Relaxed structures: GeBiInTe4

A uniaxial stress strained a sheet of GeBiInTe4 along a shortest lattice vector. Positive strain is tensile. The atoms and the rest of the lattice relaxed, so that the only stress is the imposed one.

A sheet of GeBiInTe4, relaxed in PBE (VASP):
7
Lattice="4.3053 0 0 -2.1526 3.7285 0 0 0 23.9128" pbc="T T F"
Te 0 0 6.47
In 0 2.486 7.962
Te 2.153 1.243 9.95
Bi 0 0 12.061
Te 0 2.486 13.875
Ge 2.153 1.243 16.082
Te 0 0 17.478

A sheet of GeBiInTe4, -1.2% uniaxial strain along a shortest lattice vector, relaxed in PBE (VASP) (doubtful: the cells may differ in a second way, such as a distortion that only some of them made, so their differences needn't come from the stated change):
7
Lattice="4.2536 0 0 -2.1268 3.7848 0 0 0 23.9128" pbc="T T F"
Te 2.127 3.456 6.422
In 0 2.132 7.9
Te 2.127 1.425 9.979
Bi 0 0.044 12.078
Te 0 2.614 13.895
Ge 2.127 1.478 16.107
Te 0 0.206 17.498

A sheet of GeBiInTe4, +1.2% uniaxial strain along a shortest lattice vector, relaxed in PBE (VASP):
7
Lattice="4.357 0 0 -2.1785 3.7103 0 0 0 23.9128" pbc="T T F"
Te 0 0.12 6.475
In 0 2.602 7.956
Te 2.178 1.174 9.964
Bi 0 0.004 12.064
Te 0 2.454 13.872
Ge 2.178 1.149 16.08
Te 2.178 3.627 17.468

A sheet of GeBiInTe4, +2.4% uniaxial strain along a shortest lattice vector, relaxed in PBE (VASP):
7
Lattice="4.4086 0 0 -2.2043 3.7034 0 0 0 23.9128" pbc="T T F"
Te 0 0.224 6.476
In 0 2.703 7.938
Te 2.204 1.129 9.993
Bi 2.204 3.702 12.07
Te 0 2.435 13.872
Ge 2.204 1.071 16.076
Te 2.204 3.55 17.454

A sheet of GeBiInTe4, +2.4% uniaxial strain along a shortest lattice vector, other dimensions held, relaxed in PBE (VASP):
7
Lattice="4.4086 0 0 -2.2043 3.7285 0 0 0 23.9128" pbc="T T F"
Te 0 0.262 6.489
In 0 2.752 7.941
Te 2.204 1.137 10.003
Bi 2.204 3.725 12.073
Te 0 2.438 13.867
Ge 2.204 1.054 16.068
Te 2.204 3.546 17.44
